Relaxed structures: AlAs

Biaxial strain was applied to AlAs in the (001) plane. Positive strain is tensile. The atoms and the rest of the lattice relaxed, so that the only stress is the imposed one.

AlAs (F-43m), -1% biaxial strain in the (001) plane, relaxed in r2SCAN (VASP):
{"group": "I-4m2", "cell": {"a": 3.974, "c": 5.73}, "sites": [["Al", "2a", 0, 0, 0], ["As", "2c", 0, 0.5, 0.25]]}

AlAs (F-43m), -2% biaxial strain in the (001) plane, relaxed in r2SCAN (VASP):
{"group": "I-4m2", "cell": {"a": 3.934, "c": 5.782}, "sites": [["Al", "2a", 0, 0, 0], ["As", "2c", 0, 0.5, 0.25]]}

AlAs (F-43m), -3% biaxial strain in the (001) plane, relaxed in r2SCAN (VASP):
{"group": "I-4m2", "cell": {"a": 3.893, "c": 5.834}, "sites": [["Al", "2a", 0, 0, 0], ["As", "2c", 0, 0.5, 0.25]]}

AlAs (F-43m), -3% biaxial strain in the (001) plane, other dimensions held, relaxed in r2SCAN (VASP):
{"group": "I-4m2", "cell": {"a": 3.893, "c": 5.676}, "sites": [["Al", "2a", 0, 0, 0], ["As", "2c", 0, 0.5, 0.25]]}
